Hexagonal Ti3MoCo3Al from first principles

The starting structure is that of Co3Al (P6_3/mmc), with half of the Co replaced by Ti and half of the Al replaced by Mo in one ordered arrangement.

r2SCAN: meta-GGA DFT (VASP), gave the structure
HSE06: hybrid DFT (VASP), at the r2SCAN geometry
PBEsol: plane-wave DFT (VASP), relaxed for itself

Computing times, on virtual CPUs of a shared Intel Xeon server
Method | k-points | One run
r2SCAN (VASP) | 8×8×10 | not given
r2SCAN (GPAW) | 8×8×10 | 3.8 min on 8 CPUs
PBEsol (VASP) | 8×8×10 | not given
LAK (VASP) | 8×8×10 | not given
HSE06 (VASP) | 6×6×8 | not given
RPA@r2SCAN (VASP) | n/a | not given
One run is the wall time to compute the 8-atom cell from scratch, at fixed geometry with those k-points, plus any analysis of its bands, orbitals and charges, which differs between methods. HSE06 (VASP) takes its exact exchange from every second k-point along each axis. The RPA's time for a cell covers about twenty starts of its program, on the primitive cell and several k-meshes, which count as one run.

A machine-learned potential finds that this structure, once disturbed, distorts and gains at least 320 meV per atom. The properties listed below are for a state with no moment on Co. HSE06 tends to make a metal's bands too wide and its moments too large, so a GGA is often nearer to measurement. The density of states is a broadened average over interpolated bands, and can be 20% or more from the value at the Fermi level itself.

The crystal is hexagonal (P-6m2). Its primitive cell in extended XYZ format, in Å:
8
Lattice="5.7111 0 0 -2.8555 4.9459 0 0 0 3.8781" pbc="T T T"
Al 0 3.297 1.939
Ti 2.856 3.338 1.939
Ti 1.392 0.804 1.939
Ti 4.319 0.804 1.939
Co 0 1.722 0
Co 1.365 4.085 0
Co -1.365 4.085 0
Mo 2.856 1.649 0

Method | Formation energy (eV/atom) | Volume per atom (Å³) | Density of states at E_F (states/eV per atom)
r2SCAN | 0.058 | 13.69 | 0.85
HSE06 | n/a | n/a | 0.41
PBEsol | −0.056 | 13.40 | 1.02

It has no band gap in r2SCAN, and the states at the Fermi level are mainly Co d and Ti d. It has none in HSE06 either. The force field EAM has no result, as it relaxes the crystal to another structure.

At 0 K, the machine-learned potential PET-OMat-S finds it unstable, with imaginary vibration at the zone centre (down to 54i cm⁻¹). In r2SCAN it is unstable against its elements. The RPA's numerical error is about 5 meV per atom in a crystal with a clear gap and 15 in one without, or at times three times that, so it doesn't resolve smaller differences. Its formation energies count from magnetic elements whose own energies can be 0.1 to 0.2 eV per atom off. In RPA@r2SCAN (VASP), at the r2SCAN geometry, this crystal's formation energy from the elements is 0.033 eV/atom.